Crystal record: Zn3STe2 (I-4m2)

The starting structure is that of ZnTe (F-43m), with 1/3 of the Te replaced by S in one ordered arrangement.

We optimised the atoms and lattice with plane-wave PBE in GPAW, keeping the symmetry. We then ran the hybrid HSE06 (VASP) and GLLB-SC (GPAW) on the result. For comparison we relaxed it with the machine-learned potential SevenNet-l3i5.

Computing times, on virtual CPUs of a shared server
Method | k-points | One run
PBE (GPAW) | 6×6×6 | 5.6 min on 2 CPUs
GLLB-SC (GPAW) | 6×6×6 | 8.1 min on 2 CPUs
HSE06 (VASP) | 3×3×3 | not given
SevenNet-l3i5 | n/a | under 1 s on 1 CPU
One run is the wall time to compute the 6-atom cell from scratch, at fixed geometry with those k-points, plus any analysis of its bands, orbitals and charges, which differs between methods.

Spin-orbit coupling is left out of the properties listed below, though the crystal holds Te. The formation energy's elemental references include the S8 molecule.

Property | Method and value
Band gap (eV) | PBE gives 1.00, HSE06 gives 1.94, GLLB-SC gives 1.76
Formation energy (eV/atom) | PBE gives −0.537, SevenNet-l3i5 gives −0.549
Volume per atom (Å³) | PBE gives 26.00, SevenNet-l3i5 gives 26.30
Bulk modulus (GPa) | PBE gives 51, SevenNet-l3i5 gives 52
Harmonic-mean electron mass (m_e) | PBE gives 0.100, GLLB-SC gives 0.121
Harmonic-mean hole mass (m_e) | PBE gives 0.21, GLLB-SC gives 0.25
Shear modulus (GPa) | PBE gives 25, SevenNet-l3i5 gives 22
Debye temperature from elasticity (K) | PBE gives 247, SevenNet-l3i5 gives 232

In PBE the gap is direct; the valence edge is mainly Te p. The force field Stillinger-Weber disagrees on the bulk modulus, giving 77 GPa.

At 0 K, PBE finds no imaginary vibration at the zone centre.

The crystal is tetragonal (I-4m2). Its primitive cell in extended XYZ format, in Å:
6
Lattice="0 -4.2035 0 -4.2035 0 0 2.1018 -2.1018 -8.8299" pbc="T T T"
S 0 -2.102 -4.415
Zn 0 -4.204 -3.18
Zn -2.102 -2.102 -5.65
Zn -2.102 -2.102 0
Te -2.102 -4.204 -7.241
Te -2.102 -4.204 -1.589